Relaxed structures: Ti3AgCu4

In Ti3AgCu4, one Ag atom in 4 was replaced by Ni, In or Au. All runs used one cell of 32 atoms, in which the atoms and the lattice relaxed.

Ti3AgCu4 (Pmm2), relaxed in r2SCAN+rVV10:
{"group": "Pmm2", "cell": {"a": 2.634, "b": 8.946, "c": 4.729}, "sites": [["Ag", "1c", 0.5, 0, 0.1315], ["Cu", "1a", 0, 0, 0.6417], ["Cu", "1d", 0.5, 0.5, 0.195], ["Cu", "2h", 0.5, 0.25, 0.8273], ["Ti", "1b", 0, 0.5, 0.7232], ["Ti", "2g", 0, 0.2571, 0.327]]}

Ni substituting for Ag in Ti3AgCu4 (Pmm2), 1 in 4, relaxed in r2SCAN:
{"group": "Amm2", "cell": {"a": 8.897, "b": 10.545, "c": 9.445}, "sites": [["Ag", "2a", 0, 0, 0.5558], ["Ag", "4d", 0, 0.2471, 0.0591], ["Cu", "2b", 0.5, 0, 0.0247], ["Cu", "2b", 0.5, 0, 0.5309], ["Cu", "4c", 0.2395, 0, 0.2131], ["Cu", "4c", 0.2523, 0, 0.7089], ["Cu", "4d", 0, 0.1211, 0.2964], ["Cu", "4d", 0, 0.1222, 0.8051], ["Cu", "4e", 0.5, 0.2487, 0.0276], ["Cu", "8f", 0.2495, 0.2492, 0.713], ["Ni", "2a", 0, 0, 0.0524], ["Ti", "4e", 0.5, 0.1217, 0.2613], ["Ti", "4e", 0.5, 0.1279, 0.768], ["Ti", "8f", 0.2474, 0.1185, 0.9649], ["Ti", "8f", 0.2585, 0.128, 0.4613]]}

Ni substituting for Ag in Ti3AgCu4 (Pmm2), 1 in 4, relaxed in PBEsol:
{"group": "Amm2", "cell": {"a": 8.843, "b": 10.446, "c": 9.396}, "sites": [["Ag", "2a", 0, 0, 0.5556], ["Ag", "4d", 0, 0.2469, 0.0583], ["Cu", "2b", 0.5, 0, 0.0264], ["Cu", "2b", 0.5, 0, 0.5317], ["Cu", "4c", 0.2403, 0, 0.2119], ["Cu", "4c", 0.2519, 0, 0.709], ["Cu", "4d", 0, 0.1214, 0.2965], ["Cu", "4d", 0, 0.1227, 0.8045], ["Cu", "4e", 0.5, 0.249, 0.0289], ["Cu", "8f", 0.2496, 0.2493, 0.7123], ["Ni", "2a", 0, 0, 0.0515], ["Ti", "4e", 0.5, 0.1222, 0.2637], ["Ti", "4e", 0.5, 0.1273, 0.7699], ["Ti", "8f", 0.2476, 0.1193, 0.9643], ["Ti", "8f", 0.2576, 0.1275, 0.4607]]}

Ni substituting for Ag in Ti3AgCu4 (Pmm2), 1 in 4, relaxed in r2SCAN+rVV10:
{"group": "Amm2", "cell": {"a": 8.862, "b": 10.501, "c": 9.413}, "sites": [["Ag", "2a", 0, 0, 0.5558], ["Ag", "4d", 0, 0.247, 0.0589], ["Cu", "2b", 0.5, 0, 0.0251], ["Cu", "2b", 0.5, 0, 0.5311], ["Cu", "4c", 0.2393, 0, 0.2129], ["Cu", "4c", 0.2519, 0, 0.7089], ["Cu", "4d", 0, 0.1213, 0.2966], ["Cu", "4d", 0, 0.1223, 0.8048], ["Cu", "4e", 0.5, 0.2488, 0.0279], ["Cu", "8f", 0.2491, 0.2493, 0.7129], ["Ni", "2a", 0, 0, 0.0524], ["Ti", "4e", 0.5, 0.1217, 0.2617], ["Ti", "4e", 0.5, 0.1278, 0.7683], ["Ti", "8f", 0.2474, 0.1187, 0.9647], ["Ti", "8f", 0.2582, 0.1279, 0.4613]]}

In substituting for Ag in Ti3AgCu4 (Pmm2), 1 in 4, relaxed in r2SCAN:
{"group": "Amm2", "cell": {"a": 9.012, "b": 10.638, "c": 9.507}, "sites": [["Ag", "2a", 0, 0, 0.5615], ["Ag", "4d", 0, 0.2495, 0.5585], ["Cu", "2b", 0.5, 0, 0.029], ["Cu", "2b", 0.5, 0, 0.525], ["Cu", "4c", 0.2479, 0, 0.7152], ["Cu", "4c", 0.251, 0, 0.2084], ["Cu", "4d", 0, 0.1265, 0.3065], ["Cu", "4d", 0, 0.1273, 0.8029], ["Cu", "4e", 0.5, 0.2484, 0.5272], ["Cu", "8f", 0.2507, 0.2499, 0.7116], ["In", "2a", 0, 0, 0.057], ["Ti", "4e", 0.5, 0.1235, 0.7596], ["Ti", "4e", 0.5, 0.1268, 0.2644], ["Ti", "8f", 0.2568, 0.1204, 0.4629], ["Ti", "8f", 0.2638, 0.1307, 0.961]]}

In substituting for Ag in Ti3AgCu4 (Pmm2), 1 in 4, relaxed in PBEsol:
{"group": "Amm2", "cell": {"a": 8.95, "b": 10.547, "c": 9.451}, "sites": [["Ag", "2a", 0, 0, 0.5599], ["Ag", "4d", 0, 0.2497, 0.5575], ["Cu", "2b", 0.5, 0, 0.0305], ["Cu", "2b", 0.5, 0, 0.5263], ["Cu", "4c", 0.2479, 0, 0.7142], ["Cu", "4c", 0.2513, 0, 0.2085], ["Cu", "4d", 0, 0.1268, 0.306], ["Cu", "4d", 0, 0.127, 0.8019], ["Cu", "4e", 0.5, 0.2486, 0.5285], ["Cu", "8f", 0.2505, 0.2498, 0.2111], ["In", "2a", 0, 0, 0.0568], ["Ti", "4e", 0.5, 0.1235, 0.7619], ["Ti", "4e", 0.5, 0.1269, 0.2668], ["Ti", "8f", 0.2565, 0.121, 0.4626], ["Ti", "8f", 0.2631, 0.1302, 0.9603]]}

In substituting for Ag in Ti3AgCu4 (Pmm2), 1 in 4, relaxed in r2SCAN+rVV10:
{"group": "Amm2", "cell": {"a": 8.975, "b": 10.594, "c": 9.472}, "sites": [["Ag", "2a", 0, 0, 0.5613], ["Ag", "4d", 0, 0.2495, 0.5583], ["Cu", "2b", 0.5, 0, 0.0294], ["Cu", "2b", 0.5, 0, 0.5251], ["Cu", "4c", 0.2474, 0, 0.7151], ["Cu", "4c", 0.2507, 0, 0.2084], ["Cu", "4d", 0, 0.1265, 0.3063], ["Cu", "4d", 0, 0.1272, 0.8027], ["Cu", "4e", 0.5, 0.2484, 0.5275], ["Cu", "8f", 0.2503, 0.25, 0.7115], ["In", "2a", 0, 0, 0.0571], ["Ti", "4e", 0.5, 0.1234, 0.76], ["Ti", "4e", 0.5, 0.127, 0.2649], ["Ti", "8f", 0.2565, 0.1204, 0.4629], ["Ti", "8f", 0.2636, 0.1307, 0.9609]]}

Au substituting for Ag in Ti3AgCu4 (Pmm2), 1 in 4, relaxed in r2SCAN:
{"group": "Amm2", "cell": {"a": 8.967, "b": 10.613, "c": 9.484}, "sites": [["Ag", "2a", 0, 0, 0.5574], ["Ag", "4d", 0, 0.2479, 0.5585], ["Au", "2a", 0, 0, 0.0561], ["Cu", "2b", 0.5, 0, 0.0267], ["Cu", "2b", 0.5, 0, 0.5286], ["Cu", "4c", 0.2487, 0, 0.2134], ["Cu", "4c", 0.2517, 0, 0.7102], ["Cu", "4d", 0, 0.1246, 0.3025], ["Cu", "4d", 0, 0.1258, 0.8022], ["Cu", "4e", 0.5, 0.2494, 0.0275], ["Cu", "8f", 0.2507, 0.2493, 0.7125], ["Ti", "4e", 0.5, 0.1241, 0.2624], ["Ti", "4e", 0.5, 0.1258, 0.7643], ["Ti", "8f", 0.2554, 0.1228, 0.9628], ["Ti", "8f", 0.2587, 0.1263, 0.462]]}

Au substituting for Ag in Ti3AgCu4 (Pmm2), 1 in 4, relaxed in PBEsol:
{"group": "Amm2", "cell": {"a": 8.909, "b": 10.52, "c": 9.428}, "sites": [["Ag", "2a", 0, 0, 0.5567], ["Ag", "4d", 0, 0.248, 0.5575], ["Au", "2a", 0, 0, 0.0552], ["Cu", "2b", 0.5, 0, 0.0281], ["Cu", "2b", 0.5, 0, 0.5297], ["Cu", "4c", 0.249, 0, 0.2125], ["Cu", "4c", 0.2513, 0, 0.7102], ["Cu", "4d", 0, 0.1246, 0.3019], ["Cu", "4d", 0, 0.1257, 0.8017], ["Cu", "4e", 0.5, 0.2496, 0.0288], ["Cu", "8f", 0.2505, 0.2494, 0.7119], ["Ti", "4e", 0.5, 0.1243, 0.2648], ["Ti", "4e", 0.5, 0.1256, 0.7664], ["Ti", "8f", 0.2551, 0.1234, 0.9622], ["Ti", "8f", 0.2578, 0.1258, 0.4616]]}

Au substituting for Ag in Ti3AgCu4 (Pmm2), 1 in 4, relaxed in r2SCAN+rVV10:
{"group": "Amm2", "cell": {"a": 8.931, "b": 10.57, "c": 9.449}, "sites": [["Ag", "2a", 0, 0, 0.5574], ["Ag", "4d", 0, 0.2479, 0.5583], ["Au", "2a", 0, 0, 0.0556], ["Cu", "2b", 0.5, 0, 0.027], ["Cu", "2b", 0.5, 0, 0.5289], ["Cu", "4c", 0.2483, 0, 0.2132], ["Cu", "4c", 0.2512, 0, 0.7104], ["Cu", "4d", 0, 0.1246, 0.3024], ["Cu", "4d", 0, 0.1261, 0.802], ["Cu", "4e", 0.5, 0.2495, 0.0278], ["Cu", "8f", 0.2503, 0.2493, 0.7124], ["Ti", "4e", 0.5, 0.1241, 0.2627], ["Ti", "4e", 0.5, 0.1258, 0.7647], ["Ti", "8f", 0.2552, 0.123, 0.9627], ["Ti", "8f", 0.2583, 0.1261, 0.462]]}
